Crystal record: K2SeO (P-6m2)

This crystal was built from Li2SeO (P-6m2; itself made from LiO by substitution) by replacing Li by K.

Structure relaxed by PBE in the program VASP. Also run on that structure: the hybrid HSE06 (VASP) and revPBE+D3(BJ) (GPAW). Relaxed separately: the machine-learned potential SevenNet-0.

Computing times, on virtual CPUs of a shared server
Method | k-points | One run
PBE (VASP) | 7×7×2 | not given
revPBE+D3(BJ) (GPAW) | 7×7×2 | 3.6 min on 2 CPUs
HSE06 (VASP) | 4×4×1 | not given
SevenNet-0 | n/a | under 1 s on 1 CPU
One run is the wall time to compute the 8-atom cell from scratch, at fixed geometry with those k-points, plus any analysis of its bands, orbitals and charges, which differs between methods.

A machine-learned potential finds that this structure, once disturbed, distorts and gains at least 61 meV per atom.

The crystal is hexagonal (P-6m2). Its primitive cell in extended XYZ format, in Å:
8
Lattice="4.8743 0 0 -2.4371 4.2213 0 0 0 10.6883" pbc="T T T"
K 2.437 1.407 8.405
K 2.437 1.407 2.284
K 0 0 0
K 0 2.814 5.344
O 0 2.814 9.92
O 0 2.814 0.768
Se 0 0 4.102
Se 0 0 6.586

Property | Method and value
Band gap (eV) | PBE gives 0.42, HSE06 gives 1.67, revPBE+D3(BJ) gives 0.50
Formation energy (eV/atom) | PBE gives −0.880, SevenNet-0 gives −0.894
Volume per atom (Å³) | PBE gives 27.49, SevenNet-0 gives 28.12
Harmonic-mean electron mass (m_e) | PBE gives 1.710

In PBE the gap is nearly direct; the valence edge is mainly O p.

At 0 K, SevenNet-0 finds a vibration that is very soft or unstable.